Relaxed structures: AlV

Films of AlV with (11-20) faces were cut to different thicknesses. Each has the bulk's composition, and bare surfaces. The in-plane lattice was held at the bulk's, and all atoms relaxed.

The (11-20) surface of AlV (P-6m2), 4.1 Å film, relaxed in PBEsol (GPAW):
6
Lattice="4.3809 0 0 0 4.7383 0 0 0 15.7367" pbc="T T F"
Al 2.19 0.765 6.447
V 0 2.293 6.749
V 0 0.134 7.868
Al 2.19 3.227 7.868
V 0 2.293 8.987
Al 2.19 0.765 9.289

The (11-20) surface of AlV (P-6m2), 5.5 Å film, relaxed in PBEsol (GPAW):
8
Lattice="4.3809 0 0 0 4.7383 0 0 0 17.105" pbc="T T F"
Al 2.19 0.761 6.463
V 0 2.266 6.833
V 0 0.051 7.886
Al 2.19 3.24 7.864
Al 2.19 0.871 9.241
V 0 2.42 9.219
V 0 4.635 10.272
Al 2.19 3.13 10.642

The (11-20) surface of AlV (P-6m2), 6.8 Å film, relaxed in PBEsol (GPAW):
10
Lattice="4.3809 0 0 0 4.7383 0 0 0 18.4734" pbc="T T F"
Al 2.19 0.721 6.455
V 0 2.208 6.738
Al 2.19 3.208 7.844
V 0 0.12 7.887
Al 2.19 0.867 9.237
V 0 2.412 9.237
V 0 0.12 10.586
Al 2.19 3.208 10.629
V 0 2.208 11.735
Al 2.19 0.721 12.019

The (11-20) surface of AlV (P-6m2), 8.2 Å film, relaxed in PBEsol (GPAW):
12
Lattice="4.3809 0 0 0 4.7383 0 0 0 19.8417" pbc="T T F"
Al 2.19 0.731 6.472
V 0 2.263 6.744
Al 2.19 3.192 7.833
V 0 0.084 7.86
Al 2.19 0.821 9.246
V 0 2.384 9.193
V 0 0.015 10.648
Al 2.19 3.19 10.596
Al 2.19 0.823 12.009
V 0 2.453 11.982
V 0 4.633 13.098
Al 2.19 3.101 13.37
